Computed properties of YLuNb2O8 (P1)

YLuNb2O8 was built from YNbO4 (P21; itself made from HfO2 by substitution) by replacing 50% of the Y by Lu in an ordered pattern.

Structure relaxed by PBE in the program VASP. Also run on that structure: the hybrid HSE06@PBE (GPAW). Relaxed separately: the machine-learned potential MACE-MPA-0.

Computing times, on virtual CPUs of a shared server
Method | k-points | One run
PBE (VASP) | 5×5×5 | not given
mBJ (VASP) | 5×5×5 | not given
HSE06@PBE (GPAW) | 3×3×3 | 3.6 min on 6 CPUs
MACE-MPA-0 | n/a | under 1 s on 1 CPU
One run is the wall time to compute the 12-atom cell from scratch, at fixed geometry with those k-points, plus any analysis of its bands, orbitals and charges, which differs between methods.

The HSE06@PBE k-mesh misses a band edge, which was reached by a step of 0.08 eV along the PBE bands. PBE (VASP): With the Lu_3 pseudopotential, Lu's bonds to O and F come out up to about 1% shorter than in all-electron runs with the same functional, and volumes up to 4% smaller.

The crystal is triclinic (P1). Its primitive cell in POSCAR format:
YLuNb2O8
1.0
5.2068 -0.0115 0.0385
-0.0115 5.1951 0.0108
-0.8562 0.013 5.3266
O Lu Y Nb
8 1 1 2
Direct
0.4585 0.7521 0.7561
0.5323 0.2601 0.2424
0.5625 0.2767 0.7956
0.4392 0.7749 0.2058
0.0434 0.2912 0.0827
0.9549 0.7941 0.9201
0.892 0.6321 0.3806
0.1179 0.1407 0.6196
0.2745 0.4768 0.4585
0.7273 0.9769 0.5383
0.7154 0.561 0.0376
0.282 0.0633 0.9627

Property | Method and value
Band gap (eV) | PBE gives 2.87, HSE06@PBE gives 4.89
Formation energy (eV/atom) | PBE gives −3.134, MACE-MPA-0 gives −3.202
Volume per atom (Å³) | PBE gives 12.02, MACE-MPA-0 gives 12.26
Bulk modulus (GPa) | MACE-MPA-0 gives 156
Harmonic-mean electron mass (m_e) | PBE gives 2.059

In PBE the gap is indirect; the valence edge is mainly O p; the conduction edge is mainly Nb d.

At 0 K, MACE-MPA-0 finds no imaginary vibration at the zone centre.